Relaxed structures: LiInSe2

Films of LiInSe2 were cut with (10-10) or (11-20) faces. Each has the bulk's composition, and bare surfaces. The in-plane lattice was held at the bulk's, and all atoms relaxed.

LiInSe2 (R-3m), relaxed in r2SCAN:
{"group": "R-3m", "cell": {"a": 3.926, "c": 19.497}, "sites": [["In", "3b", 0, 0, 0.5], ["Li", "3a", 0, 0, 0], ["Se", "6c", 0, 0, 0.2478]]}

LiInSe2 (R-3m), relaxed in r2SCAN+rVV10:
{"group": "R-3m", "cell": {"a": 3.907, "c": 19.335}, "sites": [["In", "3b", 0, 0, 0.5], ["Li", "3a", 0, 0, 0], ["Se", "6c", 0, 0, 0.2485]]}

The (10-10) surface of LiInSe2 (R-3m), 11.2 Å film, relaxed in r2SCAN:
40
Lattice="19.4963 0 0 0 3.9257 0 0 0 23.12" pbc="T T F"
Se 1.732 1.963 6.246
Se 11.684 1.963 6.328
In 16.451 1.963 6.793
Li 6.86 1.963 7.065
In 3.002 0 7.498
Se 17.996 0 7.63
Li 12.751 0 7.68
Se 8.199 0 7.774
In 10.018 1.963 8.268
Se 4.742 1.963 8.371
Li 0.451 1.963 8.477
Se 14.689 1.963 8.749
Se 1.642 0 9.87
Li 6.671 0 9.872
Se 11.256 0 9.894
In 16.309 0 9.943
In 3.367 1.963 10.973
Li 12.75 1.963 11.005
Se 17.878 1.963 11.036
Se 8.054 1.963 11.319
Se 4.944 0 11.801
Li 0.247 0 12.115
In 9.63 0 12.147
Se 14.616 0 12.084
Se 1.742 1.963 13.226
Li 6.326 1.963 13.249
In 16.185 1.963 13.177
Se 11.355 1.963 13.25
Se 17.805 0 14.371
Li 12.547 0 14.643
Se 8.255 0 14.749
In 2.98 0 14.852
Se 4.799 1.963 15.346
Li 0.247 1.963 15.44
Se 14.498 1.963 15.491
In 9.995 1.963 15.622
Li 6.137 0 16.055
In 16.043 0 16.327
Se 1.313 0 16.792
Se 11.266 0 16.874

The (10-10) surface of LiInSe2 (R-3m), 11.2 Å film, relaxed in PBEsol:
40
Lattice="19.2524 0 0 0 3.8952 0 0 0 23.12" pbc="T T F"
Se 11.641 1.948 6.334
Se 1.643 1.948 6.355
In 16.275 1.948 6.813
Li 6.764 1.948 7.035
In 2.927 0 7.587
Se 8.108 0 7.735
Li 12.688 0 7.727
Se 17.828 0 7.735
In 9.934 1.948 8.226
Se 4.697 1.948 8.416
Li 0.376 1.948 8.603
Se 14.487 1.948 8.776
Li 6.552 0 9.772
Se 11.1 0 9.87
In 16.122 0 9.948
Se 1.624 0 9.969
Li 12.659 1.948 10.949
In 3.363 1.948 11.023
Se 17.694 1.948 11.068
Se 7.855 1.948 11.316
Se 4.98 0 11.804
In 9.472 0 12.097
Se 14.393 0 12.052
Li 0.176 0 12.171
Se 1.735 1.948 13.25
Se 11.211 1.948 13.151
In 15.966 1.948 13.172
Li 6.283 1.948 13.348
Se 17.601 0 14.344
Li 12.459 0 14.517
Se 8.138 0 14.704
In 2.901 0 14.894
Li 0.147 1.948 15.393
Se 4.727 1.948 15.385
Se 14.26 1.948 15.385
In 9.908 1.948 15.533
Li 6.07 0 16.085
In 15.813 0 16.307
Se 1.194 0 16.786
Se 11.192 0 16.765

The (10-10) surface of LiInSe2 (R-3m), 11.2 Å film, relaxed in r2SCAN+rVV10:
40
Lattice="19.3342 0 0 0 3.9069 0 0 0 23.12" pbc="T T F"
Se 1.697 1.953 6.262
Se 11.595 1.953 6.359
In 16.296 1.953 6.79
Li 6.804 1.953 7.05
In 2.963 0 7.522
Li 12.677 0 7.705
Se 17.846 0 7.657
Se 8.123 0 7.795
In 9.937 1.953 8.307
Se 4.706 1.953 8.396
Li 0.398 1.953 8.488
Se 14.548 1.953 8.766
Se 1.603 0 9.878
Li 6.593 0 9.873
Se 11.186 0 9.909
In 16.172 0 9.945
In 3.323 1.953 10.975
Li 12.685 1.953 11.004
Se 17.744 1.953 11.039
Se 7.994 1.953 11.296
Se 4.895 0 11.824
Li 0.204 0 12.116
In 9.566 0 12.145
Se 14.48 0 12.081
Se 1.704 1.953 13.211
Li 6.296 1.953 13.247
Se 11.286 1.953 13.242
In 16.052 1.953 13.175
Se 17.676 0 14.354
Li 12.492 0 14.632
Se 8.184 0 14.724
In 2.953 0 14.813
Se 4.766 1.953 15.325
Li 0.212 1.953 15.415
Se 14.378 1.953 15.463
In 9.927 1.953 15.598
Li 6.085 0 16.07
In 15.927 0 16.33
Se 1.295 0 16.761
Se 11.192 0 16.858

The (11-20) surface of LiInSe2 (R-3m), 11.7 Å film, relaxed in r2SCAN:
24
Lattice="6.8827 0.0103 0 -2.2487 6.4169 0 0 0 22.738" pbc="T T F"
Se 1.426 1.458 6.236
Se 3.208 4.969 6.236
Li -1.124 3.208 6.799
In 3.441 0.005 6.902
Li 0 0 7.899
In 2.317 3.214 8.085
Se 4.617 1.757 8.495
Se 0.017 4.67 8.495
Se 1.26 1.53 10.276
Se 3.374 4.897 10.276
In 3.441 0.005 10.633
Li -1.124 3.208 10.634
Li 0 0 12.104
In 2.317 3.214 12.105
Se 4.498 1.689 12.462
Se 0.136 4.738 12.462
Se 1.142 1.461 14.243
Se 3.492 4.966 14.243
In 3.441 0.005 14.653
Li -1.124 3.208 14.839
In 2.317 3.214 15.836
Li 0 0 15.939
Se 4.332 1.76 16.502
Se 0.302 4.667 16.502

The (11-20) surface of LiInSe2 (R-3m), 11.7 Å film, relaxed in PBEsol:
24
Lattice="6.8001 0 0 -2.2312 6.367 0 0 0 22.738" pbc="T T F"
Se 1.397 1.446 6.269
Se 3.172 4.921 6.269
Li -1.116 3.184 6.818
In 3.4 0 6.961
Li 0 0 7.957
In 2.284 3.184 8.122
Se 4.589 1.741 8.549
Se -0.02 4.626 8.549
Se 1.222 1.518 10.263
Se 3.347 4.849 10.263
In 3.4 0 10.635
Li -1.116 3.184 10.655
Li 0 0 12.083
In 2.284 3.184 12.103
Se 4.462 1.665 12.475
Se 0.107 4.702 12.475
Se 1.096 1.443 14.189
Se 3.473 4.924 14.189
In 3.4 0 14.616
Li -1.116 3.184 14.781
In 2.284 3.184 15.777
Li 0 0 15.92
Se 4.288 1.738 16.469
Se 0.281 4.629 16.469

The (11-20) surface of LiInSe2 (R-3m), 11.7 Å film, relaxed in r2SCAN+rVV10:
24
Lattice="6.8281 0.0026 0 -2.2379 6.3862 0 0 0 22.738" pbc="T T F"
Se 1.398 1.46 6.268
Se 3.192 4.929 6.268
Li -1.119 3.193 6.791
In 3.414 0.001 6.912
Li 0 0 7.952
In 2.295 3.194 8.133
Se 4.598 1.731 8.517
Se -0.008 4.658 8.517
Se 1.231 1.533 10.281
Se 3.359 4.856 10.281
In 3.414 0.001 10.612
Li -1.119 3.193 10.63
Li 0 0 12.108
In 2.295 3.194 12.126
Se 4.478 1.662 12.457
Se 0.112 4.726 12.457
Se 1.111 1.464 14.221
Se 3.479 4.924 14.221
In 3.414 0.001 14.605
Li -1.119 3.193 14.786
In 2.295 3.194 15.826
Li 0 0 15.947
Se 4.311 1.736 16.47
Se 0.279 4.653 16.47
